Monoclinic MgZn5S3Se3 from first principles

This crystal was modelled from MgCd5S3Se3 (Pm; itself made from CdS by substitution) by replacing Cd by Zn.

How was it computed?
VASP relaxed the cell in PBEsol, with PBE PAW potentials (Mg, S, Zn, Se), a 450 eV cutoff, Gaussian smearing of 0.02 eV. That geometry also served for the hybrid HSEsol (VASP). A copy was also relaxed with the machine-learned potential MACE-MPA-0.

Computing times, on virtual CPUs of a shared server
Method | k-points | One run
PBEsol (VASP) | 3×6×2 | 2.2 min on 1 CPU
LAK (VASP) | 3×6×2 | 8.4 min on 2 CPUs
HSEsol (VASP) | 2×3×1 | 5.1 min on 1 CPU
MACE-MPA-0 | n/a | under 1 s on 1 CPU
One run is the wall time to compute the 12-atom cell from scratch, at fixed geometry with those k-points, plus any analysis of its bands, orbitals and charges, which differs between methods.

The formation energy's elemental references include the S8 molecule.

Where are the atoms?
Monoclinic, Pm (No. 6), with a = 6.786 Å, b = 3.915 Å, c = 9.631 Å, β = 90.1°
Mg 1a (0.330, 0, 0.323)
S 1a (0.999, 0, 0.758), 1a (0.332, 0, 0.071), 1b (0.835, 1/2, 0.079)
Se 1a (0.676, 0, 0.416), 1b (0.501, 1/2, 0.751), 1b (0.156, 1/2, 0.427)
Zn 1a (0.998, 0, 0.000), 1a (0.679, 0, 0.669), 1b (0.503, 1/2, 0.004), 1b (0.154, 1/2, 0.680), 1b (0.835, 1/2, 0.322)

What does the calculation predict?
Property | Method and value
Band gap (eV) | PBEsol gives 1.52, HSEsol gives 2.68
Formation energy (eV/atom) | PBEsol gives −0.807, MACE-MPA-0 gives −0.835
Volume per atom (Å³) | PBEsol gives 21.32, MACE-MPA-0 gives 22.47
Bulk modulus (GPa) | MACE-MPA-0 gives 59
Harmonic-mean electron mass (m_e) | PBEsol gives 0.143
Harmonic-mean hole mass (m_e) | PBEsol gives 0.35

In PBEsol the gap is direct; the valence edge is mainly Se p; the conduction edge is mainly Zn s and S s.

What is known of its stability?
At 0 K, MACE-MPA-0 finds no imaginary vibration in a supercell of 48 atoms.